LiAg2VO4 (Pmn21)

The starting structure is that of Li3VO4 (Pmn21), with the Li on one of its sites replaced by Ag.

Method
VASP relaxed the atoms and the lattice in PBE+U, with PBE PAW potentials (Li_sv, O, V_pv, Ag), a 520 eV cutoff, Gaussian smearing of 0.05 eV, U = 3.25 eV on V d and 4×4×4 k-points along the computed cell's own vectors. r2SCAN was run once at that geometry, with no U, from the same starting spins. The spins are collinear and spin–orbit coupling is left out, so no moment has an orbital part. An atom's moment is the part within a sphere round it, so the atoms' moments needn't add up to the cell's.

Computing times, on virtual CPUs of a shared server
Method | k-points | Work | Runs | Total CPU time
PBE+U (VASP) | 4×4×4 | 1 cell of 16 atoms, relaxed | 5 | 52 min
r2SCAN (VASP) | 4×4×4 | 1 cell of 16 atoms, fixed geometry | 1 | 32 min
A total includes any relaxation, mostly from another method's geometry, and further runs for band edges, spin states, other properties or references, whose cells and meshes can differ.

The PBE+U formation energy is against the pure elements, each relaxed by the same method but with no U on V. It includes the fitted corrections of Wang et al. (2021) that the Materials Project uses: −0.687 eV for each O and −1.700 eV for each V. In a test on known compounds, such values lay typically 0.05 eV per atom from measured enthalpies, and over 0.18 in one case of ten. It doesn't show whether the crystal is stable against other compounds.

Structure
The crystal is orthorhombic (Pmn21). Its 16-atom cell in POSCAR format:
LiAg2VO4
1.0
6.3734 0 0
0 6.2874 0
0 0 5.5414
Li O V Ag
2 8 2 4
Direct
0.5 0.141 0.9991
0 0.859 0.4991
0.2316 0.2841 0.0887
0 0.1248 0.6852
0.7684 0.2841 0.0887
0.2684 0.7159 0.5887
0.7316 0.7159 0.5887
0.5 0.0997 0.6365
0 0.9003 0.1365
0.5 0.8752 0.1852
0 0.1498 0.9983
0.5 0.8502 0.4983
0.2434 0.6357 0.0096
0.2566 0.3643 0.5096
0.7434 0.3643 0.5096
0.7566 0.6357 0.0096

Spin moments in μB, in the same order of atoms:
PBE+U: 0.00 0.00 0.00 0.00 0.00 0.00 0.00 0.00 0.00 0.00 0.00 0.00 0.00 0.00 0.00 0.00
r2SCAN: 0.00 0.00 0.00 0.00 0.00 0.00 0.00 0.00 0.00 0.00 0.00 0.00 0.00 0.00 0.00 0.00

Results
Property | Method and value
Net spin moment of the 16-atom cell | PBE+U gives 0.00 μB, r2SCAN gives 0.01 μB
Formation energy | PBE+U gives −1.648 eV/atom
Volume | PBE+U gives 13.88 Å³ per atom

In PBE+U the state given has no atom with a moment of 0.1 μB or more, and a gap at the computed k-points. Its spins started with sizes of 3 μB on V. The crystal was first relaxed from a start with parallel spins, and one other pattern of signs was then tried at that geometry. That ended with much the same moments as the first. An order that wasn't tried may lie lower. The relaxation kept the symmetry of the atoms and their starting spins. Any distortions of under 0.02 Å were then averaged out.